Relaxed structures: InGa5Te3Se3

Biaxial strain was applied to InGa5Te3Se3 in the (001) plane. Positive strain is tensile. Indices refer to the conventional cell of the ordered crystal (Cm). The atoms and the rest of the lattice relaxed, so that the only stress is the imposed one.

InGa5Te3Se3 (Cm), relaxed in r2SCAN+D3(BJ) (VASP):
{"group": "Cm", "cell": {"a": 17.147, "b": 3.968, "c": 10.415, "beta": 104.33}, "sites": [["Ga", "2a", 0.0769, 0.5, 0.0937], ["Ga", "2a", 0.1363, 0, 0.4121], ["Ga", "2a", 0.2447, 0, 0.3022], ["Ga", "2a", 0.2522, 0.5, 0.6954], ["Ga", "2a", 0.361, 0.5, 0.5847], ["In", "2a", 0.4403, 0, 0.9155], ["Se", "2a", 0.0512, 0.5, 0.3185], ["Se", "2a", 0.1623, 0, 0.0712], ["Se", "2a", 0.4492, 0, 0.663], ["Te", "2a", 0.1471, 0, 0.6687], ["Te", "2a", 0.3303, 0.5, 0.9487], ["Te", "2a", 0.3486, 0.5, 0.3263]]}

InGa5Te3Se3 (Cm), relaxed in rev-vdW-DF2 (VASP):
{"group": "Cm", "cell": {"a": 16.981, "b": 4.012, "c": 10.372, "beta": 102.7}, "sites": [["Ga", "2a", 0.0769, 0.5, 0.0941], ["Ga", "2a", 0.1347, 0, 0.4147], ["Ga", "2a", 0.2457, 0, 0.3003], ["Ga", "2a", 0.2511, 0.5, 0.6974], ["Ga", "2a", 0.3623, 0.5, 0.5822], ["In", "2a", 0.4405, 0, 0.9149], ["Se", "2a", 0.0483, 0.5, 0.3226], ["Se", "2a", 0.1643, 0, 0.0681], ["Se", "2a", 0.4518, 0, 0.6589], ["Te", "2a", 0.1445, 0, 0.6746], ["Te", "2a", 0.3285, 0.5, 0.9513], ["Te", "2a", 0.3513, 0.5, 0.321]]}

InGa5Te3Se3 (Cm), -0.5% biaxial strain in the (001) plane, relaxed in r2SCAN+D3(BJ) (VASP):
{"group": "Cm", "cell": {"a": 17.059, "b": 3.949, "c": 10.407, "beta": 103.95}, "sites": [["Ga", "2a", 0.0769, 0.5, 0.0939], ["Ga", "2a", 0.1351, 0, 0.4123], ["Ga", "2a", 0.2447, 0, 0.3031], ["Ga", "2a", 0.2521, 0.5, 0.6953], ["Ga", "2a", 0.3617, 0.5, 0.5843], ["In", "2a", 0.4408, 0, 0.915], ["Se", "2a", 0.0498, 0.5, 0.3185], ["Se", "2a", 0.1631, 0, 0.0719], ["Se", "2a", 0.4503, 0, 0.6625], ["Te", "2a", 0.1464, 0, 0.6691], ["Te", "2a", 0.3298, 0.5, 0.9482], ["Te", "2a", 0.3493, 0.5, 0.3259]]}

InGa5Te3Se3 (Cm), -0.5% biaxial strain in the (001) plane, relaxed in rev-vdW-DF2 (VASP):
{"group": "Cm", "cell": {"a": 16.889, "b": 3.992, "c": 10.359, "beta": 102.26}, "sites": [["Ga", "2a", 0.0767, 0.5, 0.0945], ["Ga", "2a", 0.1341, 0, 0.4154], ["Ga", "2a", 0.2458, 0, 0.3004], ["Ga", "2a", 0.251, 0.5, 0.6975], ["Ga", "2a", 0.3627, 0.5, 0.5815], ["In", "2a", 0.4409, 0, 0.9144], ["Se", "2a", 0.0473, 0.5, 0.3232], ["Se", "2a", 0.1649, 0, 0.0685], ["Se", "2a", 0.4528, 0, 0.6581], ["Te", "2a", 0.1438, 0, 0.6754], ["Te", "2a", 0.3279, 0.5, 0.9509], ["Te", "2a", 0.3521, 0.5, 0.3202]]}

InGa5Te3Se3 (Cm), +0.5% biaxial strain in the (001) plane, relaxed in r2SCAN+D3(BJ) (VASP):
{"group": "Cm", "cell": {"a": 17.232, "b": 3.989, "c": 10.418, "beta": 104.65}, "sites": [["Ga", "2a", 0.0769, 0.5, 0.0936], ["Ga", "2a", 0.1373, 0, 0.4121], ["Ga", "2a", 0.2447, 0, 0.3017], ["Ga", "2a", 0.2522, 0.5, 0.6957], ["Ga", "2a", 0.3601, 0.5, 0.5847], ["In", "2a", 0.44, 0, 0.9157], ["Se", "2a", 0.0525, 0.5, 0.3188], ["Se", "2a", 0.1616, 0, 0.0706], ["Se", "2a", 0.4479, 0, 0.663], ["Te", "2a", 0.1478, 0, 0.6687], ["Te", "2a", 0.3311, 0.5, 0.9492], ["Te", "2a", 0.3479, 0.5, 0.3262]]}

InGa5Te3Se3 (Cm), +0.5% biaxial strain in the (001) plane, relaxed in rev-vdW-DF2 (VASP):
{"group": "Cm", "cell": {"a": 17.059, "b": 4.032, "c": 10.383, "beta": 103.08}, "sites": [["Ga", "2a", 0.0771, 0.5, 0.0938], ["Ga", "2a", 0.1354, 0, 0.4142], ["Ga", "2a", 0.2456, 0, 0.2999], ["Ga", "2a", 0.2511, 0.5, 0.6975], ["Ga", "2a", 0.3617, 0.5, 0.5827], ["In", "2a", 0.4401, 0, 0.9153], ["Se", "2a", 0.0494, 0.5, 0.3222], ["Se", "2a", 0.1637, 0, 0.0677], ["Se", "2a", 0.4508, 0, 0.6595], ["Te", "2a", 0.1452, 0, 0.674], ["Te", "2a", 0.3291, 0.5, 0.9516], ["Te", "2a", 0.3506, 0.5, 0.3216]]}

InGa5Te3Se3 (Cm), +1% biaxial strain in the (001) plane, relaxed in r2SCAN+D3(BJ) (VASP):
{"group": "Cm", "cell": {"a": 17.32, "b": 4.009, "c": 10.428, "beta": 105.02}, "sites": [["Ga", "2a", 0.077, 0.5, 0.0935], ["Ga", "2a", 0.138, 0, 0.4119], ["Ga", "2a", 0.2445, 0, 0.3013], ["Ga", "2a", 0.2523, 0.5, 0.6959], ["Ga", "2a", 0.3594, 0.5, 0.585], ["In", "2a", 0.4398, 0, 0.9159], ["Se", "2a", 0.0537, 0.5, 0.3187], ["Se", "2a", 0.1609, 0, 0.0703], ["Se", "2a", 0.4468, 0, 0.6631], ["Te", "2a", 0.1486, 0, 0.6684], ["Te", "2a", 0.3319, 0.5, 0.9496], ["Te", "2a", 0.347, 0.5, 0.3265]]}

InGa5Te3Se3 (Cm), +1% biaxial strain in the (001) plane, relaxed in rev-vdW-DF2 (VASP):
{"group": "Cm", "cell": {"a": 17.144, "b": 4.052, "c": 10.394, "beta": 103.48}, "sites": [["Ga", "2a", 0.0772, 0.5, 0.0935], ["Ga", "2a", 0.1362, 0, 0.4139], ["Ga", "2a", 0.2455, 0, 0.2995], ["Ga", "2a", 0.2513, 0.5, 0.6976], ["Ga", "2a", 0.3611, 0.5, 0.5832], ["In", "2a", 0.4397, 0, 0.9156], ["Se", "2a", 0.0506, 0.5, 0.3219], ["Se", "2a", 0.1631, 0, 0.0672], ["Se", "2a", 0.4498, 0, 0.66], ["Te", "2a", 0.146, 0, 0.6735], ["Te", "2a", 0.3298, 0.5, 0.9521], ["Te", "2a", 0.3498, 0.5, 0.3221]]}

InGa5Te3Se3 (Cm), +1% biaxial strain in the (001) plane, other dimensions held, relaxed in r2SCAN+D3(BJ) (VASP):
{"group": "Cm", "cell": {"a": 17.317, "b": 4.009, "c": 10.418, "beta": 104.44}, "sites": [["Ga", "2a", 0.0767, 0.5, 0.0939], ["Ga", "2a", 0.1374, 0, 0.4123], ["Ga", "2a", 0.244, 0, 0.3008], ["Ga", "2a", 0.2527, 0.5, 0.6962], ["Ga", "2a", 0.36, 0.5, 0.5845], ["In", "2a", 0.4403, 0, 0.9157], ["Se", "2a", 0.0533, 0.5, 0.32], ["Se", "2a", 0.1609, 0, 0.0705], ["Se", "2a", 0.4471, 0, 0.662], ["Te", "2a", 0.1491, 0, 0.6695], ["Te", "2a", 0.332, 0.5, 0.9491], ["Te", "2a", 0.3465, 0.5, 0.3255]]}

InGa5Te3Se3 (Cm), +1% biaxial strain in the (001) plane, other dimensions held, relaxed in rev-vdW-DF2 (VASP):
{"group": "Cm", "cell": {"a": 17.144, "b": 4.052, "c": 10.373, "beta": 102.79}, "sites": [["Ga", "2a", 0.0768, 0.5, 0.0939], ["Ga", "2a", 0.1355, 0, 0.4146], ["Ga", "2a", 0.245, 0, 0.299], ["Ga", "2a", 0.2517, 0.5, 0.6981], ["Ga", "2a", 0.3617, 0.5, 0.5824], ["In", "2a", 0.4403, 0, 0.9152], ["Se", "2a", 0.0501, 0.5, 0.3236], ["Se", "2a", 0.163, 0, 0.0674], ["Se", "2a", 0.4502, 0, 0.6583], ["Te", "2a", 0.1465, 0, 0.6751], ["Te", "2a", 0.3299, 0.5, 0.9517], ["Te", "2a", 0.3493, 0.5, 0.3206]]}
